Relaxed structures: W2SSeTe2

Biaxial strain was applied to W2SSeTe2 in the (0001) plane. Positive strain is tensile. The atoms and the rest of the lattice relaxed, so that the only stress is the imposed one.

W2SSeTe2 (P3m1), relaxed in r2SCAN+D3(BJ) (VASP):
{"group": "P3m1", "cell": {"a": 3.379, "c": 13.464}, "sites": [["S", "1a", 0, 0, 0.1191], ["Se", "1c", "2/3", "1/3", 0.8888], ["Te", "1a", 0, 0, 0.3675], ["Te", "1c", "2/3", "1/3", 0.629], ["W", "1a", 0, 0, 0.768], ["W", "1c", "2/3", "1/3", 0.2277]]}

W2SSeTe2 (P3m1), relaxed in LDA (GPAW):
{"group": "P3m1", "cell": {"a": 3.322, "c": 13.166}, "sites": [["S", "1a", 0, 0, 0.1174], ["Se", "1c", "2/3", "1/3", 0.8907], ["Te", "1a", 0, 0, 0.3712], ["Te", "1c", "2/3", "1/3", 0.6252], ["W", "1a", 0, 0, 0.7671], ["W", "1c", "2/3", "1/3", 0.2283]]}

W2SSeTe2 (P3m1), -3% biaxial strain in the (0001) plane, relaxed in r2SCAN+D3(BJ) (VASP):
{"group": "P3m1", "cell": {"a": 3.277, "c": 13.641}, "sites": [["S", "1a", 0, 0, 0.118], ["Se", "1c", "2/3", "1/3", 0.8899], ["Te", "1a", 0, 0, 0.369], ["Te", "1c", "2/3", "1/3", 0.6275], ["W", "1a", 0, 0, 0.7679], ["W", "1c", "2/3", "1/3", 0.2278]]}

W2SSeTe2 (P3m1), -3% biaxial strain in the (0001) plane, relaxed in rev-vdW-DF2 (VASP):
{"group": "P3m1", "cell": {"a": 3.281, "c": 13.646}, "sites": [["S", "1a", 0, 0, 0.1173], ["Se", "1c", "2/3", "1/3", 0.8909], ["Te", "1a", 0, 0, 0.371], ["Te", "1c", "2/3", "1/3", 0.6253], ["W", "1a", 0, 0, 0.7673], ["W", "1c", "2/3", "1/3", 0.2282]]}

W2SSeTe2 (P3m1), -3% biaxial strain in the (0001) plane, relaxed in LDA (GPAW):
{"group": "P3m1", "cell": {"a": 3.223, "c": 13.36}, "sites": [["S", "1a", 0, 0, 0.1162], ["Se", "1c", "2/3", "1/3", 0.8919], ["Te", "1a", 0, 0, 0.3724], ["Te", "1c", "2/3", "1/3", 0.624], ["W", "1a", 0, 0, 0.7671], ["W", "1c", "2/3", "1/3", 0.2283]]}

W2SSeTe2 (P3m1), -1.5% biaxial strain in the (0001) plane, relaxed in r2SCAN+D3(BJ) (VASP):
{"group": "P3m1", "cell": {"a": 3.328, "c": 13.549}, "sites": [["S", "1a", 0, 0, 0.1186], ["Se", "1c", "2/3", "1/3", 0.8893], ["Te", "1a", 0, 0, 0.3683], ["Te", "1c", "2/3", "1/3", 0.6282], ["W", "1a", 0, 0, 0.7679], ["W", "1c", "2/3", "1/3", 0.2277]]}

W2SSeTe2 (P3m1), -1.5% biaxial strain in the (0001) plane, relaxed in rev-vdW-DF2 (VASP):
{"group": "P3m1", "cell": {"a": 3.331, "c": 13.55}, "sites": [["S", "1a", 0, 0, 0.1179], ["Se", "1c", "2/3", "1/3", 0.8903], ["Te", "1a", 0, 0, 0.3703], ["Te", "1c", "2/3", "1/3", 0.626], ["W", "1a", 0, 0, 0.7673], ["W", "1c", "2/3", "1/3", 0.2281]]}

W2SSeTe2 (P3m1), -1.5% biaxial strain in the (0001) plane, relaxed in LDA (GPAW):
{"group": "P3m1", "cell": {"a": 3.273, "c": 13.26}, "sites": [["S", "1a", 0, 0, 0.1168], ["Se", "1c", "2/3", "1/3", 0.8913], ["Te", "1a", 0, 0, 0.3718], ["Te", "1c", "2/3", "1/3", 0.6246], ["W", "1a", 0, 0, 0.7671], ["W", "1c", "2/3", "1/3", 0.2283]]}

W2SSeTe2 (P3m1), +1.5% biaxial strain in the (0001) plane, relaxed in r2SCAN+D3(BJ) (VASP):
{"group": "P3m1", "cell": {"a": 3.429, "c": 13.377}, "sites": [["S", "1a", 0, 0, 0.1196], ["Se", "1c", "2/3", "1/3", 0.8883], ["Te", "1a", 0, 0, 0.3668], ["Te", "1c", "2/3", "1/3", 0.6297], ["W", "1a", 0, 0, 0.768], ["W", "1c", "2/3", "1/3", 0.2276]]}

W2SSeTe2 (P3m1), +1.5% biaxial strain in the (0001) plane, relaxed in rev-vdW-DF2 (VASP):
{"group": "P3m1", "cell": {"a": 3.433, "c": 13.365}, "sites": [["S", "1a", 0, 0, 0.1189], ["Se", "1c", "2/3", "1/3", 0.8893], ["Te", "1a", 0, 0, 0.369], ["Te", "1c", "2/3", "1/3", 0.6274], ["W", "1a", 0, 0, 0.7674], ["W", "1c", "2/3", "1/3", 0.228]]}

W2SSeTe2 (P3m1), +1.5% biaxial strain in the (0001) plane, relaxed in LDA (GPAW):
{"group": "P3m1", "cell": {"a": 3.372, "c": 13.074}, "sites": [["S", "1a", 0, 0, 0.1181], ["Se", "1c", "2/3", "1/3", 0.8901], ["Te", "1a", 0, 0, 0.3706], ["Te", "1c", "2/3", "1/3", 0.6259], ["W", "1a", 0, 0, 0.7671], ["W", "1c", "2/3", "1/3", 0.2283]]}

W2SSeTe2 (P3m1), +3% biaxial strain in the (0001) plane, relaxed in r2SCAN+D3(BJ) (VASP):
{"group": "P3m1", "cell": {"a": 3.48, "c": 13.297}, "sites": [["S", "1a", 0, 0, 0.1202], ["Se", "1c", "2/3", "1/3", 0.8876], ["Te", "1a", 0, 0, 0.3662], ["Te", "1c", "2/3", "1/3", 0.6304], ["W", "1a", 0, 0, 0.768], ["W", "1c", "2/3", "1/3", 0.2276]]}

W2SSeTe2 (P3m1), +3% biaxial strain in the (0001) plane, relaxed in rev-vdW-DF2 (VASP):
{"group": "P3m1", "cell": {"a": 3.484, "c": 13.277}, "sites": [["S", "1a", 0, 0, 0.1194], ["Se", "1c", "2/3", "1/3", 0.8888], ["Te", "1a", 0, 0, 0.3684], ["Te", "1c", "2/3", "1/3", 0.6281], ["W", "1a", 0, 0, 0.7675], ["W", "1c", "2/3", "1/3", 0.2279]]}

W2SSeTe2 (P3m1), +3% biaxial strain in the (0001) plane, relaxed in LDA (GPAW):
{"group": "P3m1", "cell": {"a": 3.422, "c": 12.986}, "sites": [["S", "1a", 0, 0, 0.1186], ["Se", "1c", "2/3", "1/3", 0.8896], ["Te", "1a", 0, 0, 0.37], ["Te", "1c", "2/3", "1/3", 0.6265], ["W", "1a", 0, 0, 0.7672], ["W", "1c", "2/3", "1/3", 0.2282]]}

W2SSeTe2 (P3m1), +3% biaxial strain in the (0001) plane, other dimensions held, relaxed in r2SCAN+D3(BJ) (VASP):
{"group": "P3m1", "cell": {"a": 3.48, "c": 13.463}, "sites": [["S", "1a", 0, 0, 0.1215], ["Se", "1c", "2/3", "1/3", 0.8862], ["Te", "1a", 0, 0, 0.3648], ["Te", "1c", "2/3", "1/3", 0.6319], ["W", "1a", 0, 0, 0.768], ["W", "1c", "2/3", "1/3", 0.2277]]}

W2SSeTe2 (P3m1), +3% biaxial strain in the (0001) plane, other dimensions held, relaxed in rev-vdW-DF2 (VASP):
{"group": "P3m1", "cell": {"a": 3.484, "c": 13.456}, "sites": [["S", "1a", 0, 0, 0.1209], ["Se", "1c", "2/3", "1/3", 0.8872], ["Te", "1a", 0, 0, 0.3669], ["Te", "1c", "2/3", "1/3", 0.6296], ["W", "1a", 0, 0, 0.7674], ["W", "1c", "2/3", "1/3", 0.2281]]}

W2SSeTe2 (P3m1), +3% biaxial strain in the (0001) plane, other dimensions held, relaxed in LDA (GPAW):
{"group": "P3m1", "cell": {"a": 3.422, "c": 13.166}, "sites": [["S", "1a", 0, 0, 0.1203], ["Se", "1c", "2/3", "1/3", 0.8878], ["Te", "1a", 0, 0, 0.3684], ["Te", "1c", "2/3", "1/3", 0.6281], ["W", "1a", 0, 0, 0.7669], ["W", "1c", "2/3", "1/3", 0.2285]]}
